Relaxed structures: SiO2

Biaxial strain was applied to SiO2 in the (10-10) plane. Positive strain is tensile. The atoms and the rest of the lattice relaxed, so that the only stress is the imposed one.

SiO2 (P6222), -2.4% biaxial strain in the (10-10) plane, relaxed in PBEsol (GPAW):
{"group": "C222", "cell": {"a": 4.984, "b": 9.068, "c": 5.454}, "sites": [["O", "4h", 0, 0.2044, 0.5], ["O", "8l", 0.1928, 0.3957, 0.1644], ["Si", "2b", 0, 0.5, 0], ["Si", "4k", 0.25, 0.25, 0.3283]]}

SiO2 (P6222), -1.2% biaxial strain in the (10-10) plane, relaxed in PBEsol (GPAW):
{"group": "C222", "cell": {"a": 5.045, "b": 8.957, "c": 5.521}, "sites": [["O", "4h", 0, 0.2057, 0.5], ["O", "8l", 0.191, 0.3961, 0.1656], ["Si", "2b", 0, 0.5, 0], ["Si", "4k", 0.25, 0.25, 0.3309]]}

SiO2 (P6222), +1.2% biaxial strain in the (10-10) plane, relaxed in PBEsol (GPAW):
{"group": "C222", "cell": {"a": 5.168, "b": 8.732, "c": 5.655}, "sites": [["O", "4g", 0, 0.2085, 0], ["O", "8l", 0.1879, 0.3969, 0.6676], ["Si", "2c", 0, 0.5, 0.5], ["Si", "4k", 0.25, 0.25, 0.8356]]}

SiO2 (P6222), +2.4% biaxial strain in the (10-10) plane, relaxed in PBEsol (GPAW):
{"group": "C222", "cell": {"a": 5.229, "b": 8.62, "c": 5.722}, "sites": [["O", "4g", 0, 0.2099, 0], ["O", "8l", 0.1866, 0.3974, 0.6685], ["Si", "2c", 0, 0.5, 0.5], ["Si", "4k", 0.25, 0.25, 0.8377]]}

SiO2 (P6222), +2.4% biaxial strain in the (10-10) plane, other dimensions held, relaxed in PBEsol (GPAW):
{"group": "C222", "cell": {"a": 5.229, "b": 8.845, "c": 5.722}, "sites": [["O", "4g", 0, 0.2115, 0], ["O", "8l", 0.1833, 0.3952, 0.6674], ["Si", "2c", 0, 0.5, 0.5], ["Si", "4k", 0.25, 0.25, 0.8354]]}
